Tetragonal LaPtGa3 from first principles

This crystal was built from BaPtGa3 (I4mm) by replacing Ba by La.

Method
Structure relaxed by r2SCAN in our DFT code. Relaxed separately: the hybrid HSE06 (our DFT code).

Computing times, on virtual CPUs of a shared AMD EPYC server
Method | k-points | One run
r2SCAN (our DFT code) | 8×8×8 | 64 s on 1 CPU
r2SCAN+SOC (our DFT code) | 8×8×8 | 2.6 min on 6 CPUs
HSE06 (our DFT code) | 7×7×7 | 67 s on 4 CPUs
HSE12s (our DFT code) | 7×7×7 | 76 s on 4 CPUs
One run is the wall time to compute the 5-atom cell from scratch, at fixed geometry with those k-points, plus any analysis of its bands, orbitals and charges, which differs between methods.

The plasma energy is the unscreened one, from the bands' slopes on the Fermi surface, which was sampled on a fine grid of its own, and not on the k-mesh. It is not the plasmon's energy, which is shifted by transitions between bands. Among metals that have been measured, Drude fits to optical data mostly come within 10% of such values for simple and noble metals. They are up to about 40% lower for transition metals and their compounds, and lower still for strongly correlated ones. The mean over directions is a root mean square. Spin-orbit coupling can matter with Pt: in tests on metals with 5d elements, it lowered the plasma energy by 5% typically and 17% at most. The resistivity is only the part that phonons cause in a perfect, ordered crystal, by the Boltzmann equation with harmonic phonons and no thermal expansion. In tests, half of 74 compounds measured 1.1 to 2 times r2SCAN's value, or 1.2 to 2.1 times PBEsol's, in part from their defects. A quarter measured more, carbides often several times as much, and a few about a third less than was computed. Spin-orbit coupling is left out, and can matter with Pt: in tests with Ta, W, Re, Ir and Pt, leaving it out put the resistivity 4 to 36% low. The mean over directions is the inverse of the mean conductivity, and is near a polycrystal's value. HSE06 tends to make a metal's bands too wide and its moments too large, so a GGA is often nearer to measurement.

Structure
The crystal is tetragonal (I4mm). Its primitive cell in extended XYZ format, in Å:
5
Lattice="-4.3633 0 0 0 4.3633 0 2.1816 -2.1816 -5.2664" pbc="T T T"
Ga 0 0 -4.205
Ga -2.182 0 -2.637
Ga 0 2.182 -2.637
La -2.182 2.182 -5.191
Pt -2.182 2.182 -1.404

Properties
Formation energy (eV/atom): r2SCAN gives −0.919, HSE06 gives −0.963
Volume per atom (Å³): r2SCAN gives 20.05, HSE06 gives 20.13
Resistivity from phonons at 300 K (mean over directions), in μΩ cm: r2SCAN gives 26.9
Drude plasma energy (mean over directions), in eV: r2SCAN gives 4.68

It has no band gap in r2SCAN. It has none in HSE06 or HSE12s either. VdW-DF2 in the program VASP disagrees on the volume per atom, giving 22.58 Å³.

Stability
At 0 K, r2SCAN finds no imaginary vibration in a supercell of 135 atoms.